Relaxed structures: La2IrPt3Si4

One point defect at a time was put into La2IrPt3Si4: La-on-Pt antisite (4-fold site); C interstitial. The perfect cell has 40 atoms. Its lattice was held, and the atoms relaxed.

La2IrPt3Si4 (P-4m2), relaxed in r2SCAN:
{"group": "P-4m2", "cell": {"a": 4.218, "c": 10.114}, "sites": [["Ir", "1a", 0, 0, 0], ["La", "2g", 0, 0.5, 0.2565], ["Pt", "1b", 0.5, 0.5, 0], ["Pt", "2g", 0, 0.5, 0.622], ["Si", "1c", 0.5, 0.5, 0.5], ["Si", "1d", 0, 0, 0.5], ["Si", "2g", 0, 0.5, 0.8697]]}

La2IrPt3Si4 (P-4m2), relaxed in PBEsol:
{"group": "P-4m2", "cell": {"a": 4.186, "c": 10.055}, "sites": [["Ir", "1a", 0, 0, 0], ["La", "2g", 0, 0.5, 0.2562], ["Pt", "1b", 0.5, 0.5, 0], ["Pt", "2g", 0, 0.5, 0.6228], ["Si", "1c", 0.5, 0.5, 0.5], ["Si", "1d", 0, 0, 0.5], ["Si", "2g", 0, 0.5, 0.8681]]}

A neutral La-on-Pt antisite (4-fold site) in La2IrPt3Si4 (P-4m2), 40-atom cell, relaxed in r2SCAN:
{"group": "I-4m2", "cell": {"a": 8.437, "c": 20.227}, "sites": [["Ir", "8g", 0.2462, 0.2462, 0.5], ["La", "2a", 0, 0, 0], ["La", "8i", 0, 0.2436, 0.371], ["La", "8i", 0, 0.2519, 0.8702], ["Pt", "2b", 0, 0, 0.5], ["Pt", "4f", 0, 0.5, 0.5012], ["Pt", "8i", 0, 0.2506, 0.1917], ["Pt", "8i", 0, 0.2513, 0.6885], ["Si", "2c", 0, 0.5, 0.25], ["Si", "2d", 0, 0.5, 0.75], ["Si", "4e", 0, 0, 0.2508], ["Si", "8h", 0.2477, 0.2523, 0.75], ["Si", "8i", 0, 0.2493, 0.5639], ["Si", "8i", 0, 0.2798, 0.0726]]}

A neutral La-on-Pt antisite (4-fold site) in La2IrPt3Si4 (P-4m2), 40-atom cell, relaxed in PBEsol:
{"group": "I-4m2", "cell": {"a": 8.371, "c": 20.109}, "sites": [["Ir", "8g", 0.2477, 0.2477, 0.5], ["La", "2a", 0, 0, 0], ["La", "8i", 0, 0.2434, 0.3714], ["La", "8i", 0, 0.2512, 0.8704], ["Pt", "2b", 0, 0, 0.5], ["Pt", "4f", 0, 0.5, 0.5021], ["Pt", "8i", 0, 0.2503, 0.1913], ["Pt", "8i", 0, 0.2515, 0.6882], ["Si", "2c", 0, 0.5, 0.25], ["Si", "2d", 0, 0.5, 0.75], ["Si", "4e", 0, 0, 0.251], ["Si", "8h", 0.2478, 0.2522, 0.75], ["Si", "8i", 0, 0.248, 0.565], ["Si", "8i", 0, 0.28, 0.0728]]}

A neutral C interstitial in La2IrPt3Si4 (P-4m2), 40-atom cell, relaxed in r2SCAN:
41
Lattice="0 8.4369 0 -8.4369 0 0 4.2185 4.2185 10.1136" pbc="T T T"
C -1.072 5.114 0.61
Si -6.183 4.176 1.322
Si -6.316 8.392 1.271
Si -2.125 8.507 1.311
Si -2.297 4.027 1.442
La -4.222 2.04 2.593
La 0.03 2.083 2.587
La -4.205 6.329 2.599
La 0.023 6.316 2.556
Pt -6.314 4.187 3.8
Pt -6.312 8.413 3.793
Pt -2.091 8.407 3.807
Pt -2.106 4.179 3.864
Si 0.02 4.217 5.044
Si -6.303 6.312 5.039
Si -2.063 6.302 5.044
Si 0.029 8.425 5.044
Si -6.312 10.512 5.049
Si -4.224 4.171 5.053
Si -4.209 8.403 5.05
Si -2.102 10.499 5.059
Pt -4.189 6.295 6.251
Pt 0.041 6.322 6.287
Pt -4.21 10.508 6.299
Pt 0.024 10.534 6.262
La -2.08 4.195 7.487
La 2.129 4.212 7.487
La -2.078 8.409 7.478
La 2.142 8.42 7.562
Si -4.148 6.255 8.733
Si -0.021 10.567 8.74
Si 0.074 6.327 8.81
Si -4.204 10.518 8.836
Ir -3.868 8.281 9.988
Pt 1.987 10.782 10.025
Ir -4.196 4.209 10.089
Ir -0.031 4.242 10.087
Pt -2.004 6.243 10.089
Pt 2.215 6.311 10.1
Ir 0.034 8.475 10.09
Pt -2.068 10.521 10.09

A neutral C interstitial in La2IrPt3Si4 (P-4m2), 40-atom cell, relaxed in PBEsol:
41
Lattice="0 8.3715 0 -8.3715 0 0 4.1857 4.1857 10.0547" pbc="T T T"
C -1.061 5.084 0.592
Si -6.132 4.141 1.331
Si -6.27 8.325 1.282
Si -2.106 8.446 1.319
Si -2.28 3.996 1.451
La 0.019 6.263 2.54
La -4.19 2.023 2.572
La 0.032 2.068 2.569
La -4.171 6.281 2.581
Pt -6.264 4.154 3.774
Pt -2.087 4.15 3.84
Pt -6.264 8.345 3.762
Pt -2.075 8.344 3.777
Si -4.189 4.137 5.026
Si 0.024 4.185 5.019
Si -6.257 6.261 5.009
Si -2.047 6.257 5.019
Si -4.176 8.342 5.02
Si 0.029 8.357 5.013
Si -6.26 10.428 5.019
Si -2.088 10.419 5.031
Pt -4.158 6.246 6.218
Pt 0.024 10.451 6.229
Pt 0.04 6.273 6.263
Pt -4.176 10.427 6.276
La -2.064 4.162 7.45
La 2.113 4.178 7.448
La -2.061 8.343 7.438
La 2.126 8.354 7.521
Si -4.112 6.198 8.662
Si 0.071 6.28 8.742
Si -0.025 10.488 8.67
Si -4.176 10.432 8.774
Ir -3.839 8.209 9.928
Ir -4.167 4.177 10.032
Ir -0.029 4.211 10.031
Pt -1.991 6.194 10.033
Pt 2.199 6.27 10.033
Ir 0.037 8.411 10.022
Pt -2.049 10.436 10.032
Pt 1.966 10.7 9.966
